Relaxed structures: Sr2SbVO6

In Sr2SbVO6, every Sb atom was replaced by P, As or Bi. Each began in the structure of Sr2SbVO6, and the atoms and the lattice relaxed within its symmetry.

Sr2AsVO6 (P4/mmm), held on the lattice of Sr2SbVO6, spin-polarized, relaxed in PBEsol (VASP):
{"group": "P4/mmm", "cell": {"a": 3.954, "c": 8.035}, "sites": [["As", "1c", 0.5, 0.5, 0], ["O", "2e", 0, 0.5, 0.5], ["O", "2f", 0, 0.5, 0], ["O", "2h", 0.5, 0.5, 0.2599], ["Sr", "2g", 0, 0, 0.2548], ["V", "1d", 0.5, 0.5, 0.5]]}
